Relaxed structures: RuMo4

Hydrostatic pressure was applied to RuMo4. The atoms and the lattice relaxed at each pressure.

RuMo4 (I4/mmm), at 1.5 GPa, relaxed in PBE (VASP):
{"group": "I4/mmm", "cell": {"a": 2.704, "c": 21.281}, "sites": [["Mo", "4e", 0, 0, 0.1964], ["Mo", "4e", 0, 0, 0.4093], ["Ru", "2a", 0, 0, 0]]}

RuMo4 (I4/mmm), at 3 GPa, relaxed in PBE (VASP):
{"group": "I4/mmm", "cell": {"a": 2.7, "c": 21.235}, "sites": [["Mo", "4e", 0, 0, 0.1964], ["Mo", "4e", 0, 0, 0.4092], ["Ru", "2a", 0, 0, 0]]}

RuMo4 (I4/mmm), at 4.5 GPa, relaxed in PBE (VASP):
{"group": "I4/mmm", "cell": {"a": 2.695, "c": 21.19}, "sites": [["Mo", "4e", 0, 0, 0.1965], ["Mo", "4e", 0, 0, 0.4091], ["Ru", "2a", 0, 0, 0]]}
